Crystal record: Ta2V3CN4 (Amm2)

Ta2V3CN4 was built from Ta2Nb3CN4 (Amm2; itself made from NbN by substitution) by replacing Nb by V.

Method
The DFT code relaxed the cell in PBEsol, with the DFT code's soft PAW datasets, plane waves to 420 eV, Gaussian smearing of 0.1 eV. A copy was also relaxed with the machine-learned potential PET-OMat-S.

Computing times, on virtual CPUs of a shared Intel Xeon (Granite Rapids) server
Method | k-points | One run
PBEsol | 11×10×10 | 2.1 min on 2 CPUs
r2SCAN | 11×10×10 | 6.5 min on 1 CPU
PET-OMat-S | n/a | under 1 s on 1 CPU
One run is the wall time to compute the 10-atom cell from scratch, at fixed geometry with those k-points, plus any analysis of its bands, orbitals and charges, which differs between methods.

The density of states is a broadened average over interpolated bands, and can be 20% or more from the value at the Fermi level itself. The formation energy's elemental references include diamond-cubic C.

Structure
The crystal is orthorhombic (Amm2). Its primitive cell in fractional coordinates:
a, b, c = 2.734, 2.833, 12.26 Å; α, β, γ = 96.63°, 90°, 90°
C 0 0.1398 0.2796
N 0 0.927 0.8539
N 0 0.331 0.6621
N 0 0.7364 0.4728
N 0 0.5321 0.0642
V 0.5 0.8616 0.7232
V 0.5 0.2674 0.5347
V 0.5 0.6719 0.3439
Ta 0.5 0.4625 0.9251
Ta 0.5 0.0703 0.1405

Stability
At 0 K, PET-OMat-S finds no imaginary vibration in a supercell of 40 atoms.

Properties
Property | Method and value
Formation energy (eV/atom) | PBEsol gives −1.059, PET-OMat-S gives −0.978
Volume per atom (Å³) | PBEsol gives 9.43, PET-OMat-S gives 9.72
Bulk modulus (GPa) | PET-OMat-S gives 331
Density of states at E_F (states/eV per atom) | PBEsol gives 0.40

It has no band gap in PBEsol, and the states at the Fermi level are mainly V d and Ta d.